CoPtAgAl3 (I4/mmm)

This crystal was built from Co2AgAl3 (P4/mmm) by replacing 50% of the Co by Ni in an ordered pattern, then rearranging the Co and Ni atoms into a pattern of space group I4/mmm, then replacing Ni by Pt.

Method
Structure relaxed by r2SCAN in our DFT code. Also run on that structure: the hybrid HSE06 (our DFT code). Relaxed separately: PBEsol (our DFT code).

Computing times, on virtual CPUs of a shared AMD EPYC server
Method | k-points | One run
r2SCAN (our DFT code) | 8×8×8 | 1.7 min on 2 CPUs
r2SCAN (VASP) | 8×8×8 | not given
PBEsol (our DFT code) | 8×8×8 | 1.8 min on 1 CPU
r2SCAN (our DFT code, second run) | 8×8×8 | 1.8 min on 1 CPU
HSE06 (our DFT code) | 8×8×8 | 1.8 min on 16 CPUs
One run is the wall time to compute the 12-atom cell from scratch, at fixed geometry with those k-points, plus any analysis of its bands, orbitals and charges, which differs between methods.

r2SCAN tends to overstate a metal's moments. HSE06 tends to make a metal's bands too wide and its moments too large, so a GGA is often nearer to measurement. Bulk CoPtAgAl3 was computed with parallel spins. At its relaxed geometry under PBEsol, the lower of two antiparallel starts ends within 15 meV per magnetic atom, so the true order is left open. That test may not hold for r2SCAN, which finds much larger moments.

Structure
The crystal is tetragonal (I4/mmm). Its primitive cell in POSCAR format:
CoPtAgAl3
1.0
-2.9387 2.9387 0
-2.9387 -2.9387 0
2.9387 0 9.8648
Al Co Pt Ag
6 2 2 2
Direct
0.25 0.75 0.5
0.75 0.25 0.5
0.0968 0.5968 0.1936
0.5968 0.0968 0.1936
0.4032 0.9032 0.8064
0.9032 0.4032 0.8064
0.1728 0.1728 0.3456
0.3272 0.3272 0.6544
0.6703 0.6703 0.3406
0.8297 0.8297 0.6594
0.0078 0.0078 0.0156
0.4922 0.4922 0.9844

Properties
Method | Formation energy (eV/atom) | Spin moment per atom (μB) | Volume per atom (Å³) | Bulk modulus (GPa)
r2SCAN | −0.546 | 0.21 | 14.20 | n/a
HSE06 | n/a | 0.24 | n/a | n/a
PBEsol | −0.534 | 0.13 | 13.94 | 148

It has no band gap in r2SCAN. It has none in HSE06 either. The force field EAM has no result, as it relaxes the crystal to another structure.

Stability
At 0 K, PBEsol finds no imaginary vibration at the zone centre.